Relaxed structures: WMoSe4

In WMoSe4, one W atom in 4 was replaced by V, Cr or Ta. All runs used one cell of 24 atoms, in which the atoms and the lattice relaxed.

V substituting for W in WMoSe4 (P-6m2), 1 in 4, spin-polarized, relaxed in rev-vdW-DF2 (VASP):
{"group": "P-6m2", "cell": {"a": 6.62, "c": 12.923}, "sites": [["Mo", "1c", "1/3", "2/3", 0], ["Mo", "3j", 0.3334, 0.1667, 0], ["Se", "2g", 0, 0, 0.1294], ["Se", "2h", "1/3", "2/3", 0.3698], ["Se", "6n", 0.3273, 0.1637, 0.3726], ["Se", "6n", 0.5001, 0.0002, 0.1296], ["V", "1b", 0, 0, 0.5], ["W", "3k", 0.0004, 0.5002, 0.5]]}

Cr substituting for W in WMoSe4 (P-6m2), 1 in 4, relaxed in rev-vdW-DF2 (VASP) (doubtful):
{"group": "P-6m2", "cell": {"a": 6.587, "c": 13.018}, "sites": [["Cr", "1b", 0, 0, 0.5], ["Mo", "1c", "1/3", "2/3", 0], ["Mo", "3j", 0.3333, 0.1667, 0], ["Se", "2g", 0, 0, 0.129], ["Se", "2h", "1/3", "2/3", 0.3698], ["Se", "6n", 0.3236, 0.1618, 0.374], ["Se", "6n", 0.5001, 0.0002, 0.1291], ["W", "3k", 0.0009, 0.5005, 0.5]]}

Ta substituting for W in WMoSe4 (P-6m2), 1 in 4, relaxed in rev-vdW-DF2 (VASP):
{"group": "P-6m2", "cell": {"a": 6.652, "c": 12.933}, "sites": [["Mo", "1c", "1/3", "2/3", 0], ["Mo", "3j", 0.3333, 0.1667, 0], ["Se", "2g", 0, 0, 0.129], ["Se", "2h", "1/3", "2/3", 0.371], ["Se", "6n", 0.3368, 0.1684, 0.3692], ["Se", "6n", 0.5, 0, 0.129], ["Ta", "1b", 0, 0, 0.5], ["W", "3k", 0.5005, 0.001, 0.5]]}
